Crystal record: RbSnClBr2 (P4/mmm)

This crystal was modelled from CsPbClBr2 (P4/mmm; itself made from CsPbBr3 by substitution) by replacing Pb by Sn, then replacing Cs by Rb.

How was it computed?
GPAW relaxed the cell in PBE, with GPAW's PBE PAW data sets, plane waves to 550 eV, Gaussian smearing of 0.02 eV. A copy was also relaxed with the machine-learned potential PET-MAD-S 1.6, MS2 (VASP) and PBEsol (VASP).

Computing times, on virtual CPUs of a shared server
Method | k-points | One run
PBE (GPAW) | 4×4×5 | 54 s on 2 CPUs
PBEsol (VASP) | 4×4×5 | not given
MS2 (VASP) | 4×4×5 | not given
PET-MAD-S 1.6 | n/a | under 1 s on 1 CPU
One run is the wall time to compute the 5-atom cell from scratch, at fixed geometry with those k-points, plus any analysis of its bands, orbitals and charges, which differs between methods.

A machine-learned potential finds that this structure, once disturbed, distorts and gains at least 34 meV per atom. The formation energy's elemental references include the Br2 molecule.

Where are the atoms?
The crystal is tetragonal, P4/mmm (No. 123), with a = 5.899 Å, c = 5.549 Å. Its sites are Cl 1c (1/2, 1/2, 0); Br 2e (0, 1/2, 1/2); Rb 1a (0, 0, 0); Sn 1d (1/2, 1/2, 1/2). Sn has 4 Br at 2.95 and 2 Cl at 2.77 Å.

What is known of its stability?
At 0 K, PBE finds it unstable, with imaginary vibration at the zone centre (down to 30i cm⁻¹).

What does the calculation predict?
Property | PBE | PET-MAD-S 1.6 | MS2 | PBEsol
Band gap (eV) | 0.58 | n/a | 0.45 | 0.20
Formation energy (eV/atom) | −1.326 | −1.466 | n/a | −1.330
Volume per atom (Å³) | 38.62 | 37.29 | 37.22 | 36.51
Bulk modulus (GPa) | 21 | 23 | n/a | n/a
Harmonic-mean electron mass (m_e) | 0.126 | n/a | 0.101 | n/a
Harmonic-mean hole mass (m_e) | 0.07 | n/a | 0.05 | n/a
Shear modulus (GPa) | 8 | 9 | n/a | n/a

In PBE the gap is direct; the valence edge is mainly Br p and Sn s; the conduction edge is mainly Sn p.